Computed properties of ZrRuAuZn (Pmmm)

This crystal was derived from ZrRuRhZn (Pmmm) by replacing Rh by Au.

The DFT code relaxed the cell in r2SCAN, with the DFT code's soft PAW datasets, plane waves to 500 eV, Gaussian smearing of 0.1 eV. A copy was also relaxed with the hybrid HSE06.

Computing times, on virtual CPUs of a shared AMD EPYC server
Method | k-points | One run
r2SCAN | 11×9×9 | 57 s on 1 CPU
r2SCAN+rVV10 | 11×9×9 | 35 s on 1 CPU
HSE06 | 9×7×7 | 62 s on 2 CPUs
HISS | 9×7×7 | 66 s on 2 CPUs
One run is the wall time to compute the 4-atom cell from scratch, at fixed geometry with those k-points, plus any analysis of its bands, orbitals and charges, which differs between methods.

The plasma energy is the unscreened one, from the bands' slopes on the Fermi surface, which was sampled on a fine grid of its own, and not on the k-mesh. It is not the plasmon's energy, which is shifted by transitions between bands. Among metals that have been measured, Drude fits to optical data mostly come within 10% of such values for simple and noble metals. They are up to about 40% lower for transition metals and their compounds, and lower still for strongly correlated ones. The mean over directions is a root mean square. Spin-orbit coupling can matter with Au: in tests on metals with 5d elements, it lowered the plasma energy by 5% typically and 17% at most. The resistivity is only the part that phonons cause in a perfect, ordered crystal, by the Boltzmann equation with harmonic phonons and no thermal expansion. In tests, half of 74 compounds measured 1.1 to 2 times r2SCAN's value, or 1.2 to 2.1 times PBEsol's, in part from their defects. A quarter measured more, carbides often several times as much, and a few about a third less than was computed. Spin-orbit coupling is left out, and can matter with Au: in tests with Ta, W, Re, Ir and Pt, leaving it out put the resistivity 4 to 36% low. The mean over directions is the inverse of the mean conductivity, and is near a polycrystal's value. HSE06 tends to make a metal's bands too wide and its moments too large, so a GGA is often nearer to measurement.

Method | Formation energy (eV/atom) | Volume per atom (Å³) | Resistivity from phonons at 300 K (mean over directions), in μΩ cm | Drude plasma energy (mean over directions), in eV
r2SCAN | −0.398 | 16.29 | 22.8 | 4.41
HSE06 | −0.431 | 16.25 | n/a | n/a

It has no band gap in r2SCAN. It has none in HSE06 or HISS either.

At 0 K, r2SCAN finds no imaginary vibration in a supercell of 144 atoms, though the machine-learned potential SevenNet-l3i5 finds it unstable, with imaginary vibration in a supercell of 32 atoms (down to 38i cm⁻¹).

The crystal is orthorhombic (Pmmm). Its primitive cell in POSCAR format:
ZrRuAuZn
1.0
3.7279 0 0
0 3.9571 0
0 0 4.4168
Zn Zr Ru Au
1 1 1 1
Direct
0 0.5 0.5
0 0 0
0.5 0.5 0
0.5 0 0.5